Relaxed structures: SnO2

A uniaxial stress strained SnO2 along [001]. Positive strain is tensile. The atoms and the rest of the lattice relaxed, so that the only stress is the imposed one.

SnO2 (P42/mnm), -3% uniaxial strain along [001], relaxed in PBEsol (VASP):
{"group": "P4_2/mnm", "cell": {"a": 4.827, "c": 3.12}, "sites": [["O", "4f", 0.1949, 0.8051, 0.5], ["Sn", "2a", 0, 0, 0]]}

SnO2 (P42/mnm), -3% uniaxial strain along [001], relaxed in LDA (CP2K):
{"group": "P4_2/mnm", "cell": {"a": 4.746, "c": 3.092}, "sites": [["O", "4f", 0.1941, 0.8059, 0.5], ["Sn", "2a", 0, 0, 0]]}

SnO2 (P42/mnm), -1.5% uniaxial strain along [001], relaxed in PBEsol (VASP):
{"group": "P4_2/mnm", "cell": {"a": 4.8, "c": 3.168}, "sites": [["O", "4f", 0.1943, 0.8057, 0.5], ["Sn", "2a", 0, 0, 0]]}

SnO2 (P42/mnm), -1.5% uniaxial strain along [001], relaxed in LDA (CP2K):
{"group": "P4_2/mnm", "cell": {"a": 4.721, "c": 3.14}, "sites": [["O", "4f", 0.1937, 0.8063, 0.5], ["Sn", "2a", 0, 0, 0]]}

SnO2 (P42/mnm), +1.5% uniaxial strain along [001], relaxed in PBEsol (VASP):
{"group": "P4_2/mnm", "cell": {"a": 4.747, "c": 3.265}, "sites": [["O", "4f", 0.1932, 0.8068, 0.5], ["Sn", "2a", 0, 0, 0]]}

SnO2 (P42/mnm), +1.5% uniaxial strain along [001], relaxed in LDA (CP2K):
{"group": "P4_2/mnm", "cell": {"a": 4.674, "c": 3.236}, "sites": [["O", "4f", 0.1929, 0.8071, 0.5], ["Sn", "2a", 0, 0, 0]]}

SnO2 (P42/mnm), +3% uniaxial strain along [001], relaxed in PBEsol (VASP):
{"group": "P4_2/mnm", "cell": {"a": 4.722, "c": 3.313}, "sites": [["O", "4f", 0.1928, 0.8072, 0.5], ["Sn", "2a", 0, 0, 0]]}

SnO2 (P42/mnm), +3% uniaxial strain along [001], relaxed in r2SCAN (VASP):
{"group": "P4_2/mnm", "cell": {"a": 4.717, "c": 3.304}, "sites": [["O", "4f", 0.1932, 0.8068, 0.5], ["Sn", "2a", 0, 0, 0]]}

SnO2 (P42/mnm), +3% uniaxial strain along [001], relaxed in LDA (CP2K):
{"group": "P4_2/mnm", "cell": {"a": 4.65, "c": 3.283}, "sites": [["O", "4f", 0.1925, 0.8075, 0.5], ["Sn", "2a", 0, 0, 0]]}

SnO2 (P42/mnm), +3% uniaxial strain along [001], other dimensions held, relaxed in PBEsol (VASP):
{"group": "P4_2/mnm", "cell": {"a": 4.773, "c": 3.313}, "sites": [["O", "4f", 0.1927, 0.8073, 0.5], ["Sn", "2a", 0, 0, 0]]}

SnO2 (P42/mnm), +3% uniaxial strain along [001], other dimensions held, relaxed in LDA (CP2K):
{"group": "P4_2/mnm", "cell": {"a": 4.697, "c": 3.283}, "sites": [["O", "4f", 0.1924, 0.8076, 0.5], ["Sn", "2a", 0, 0, 0]]}
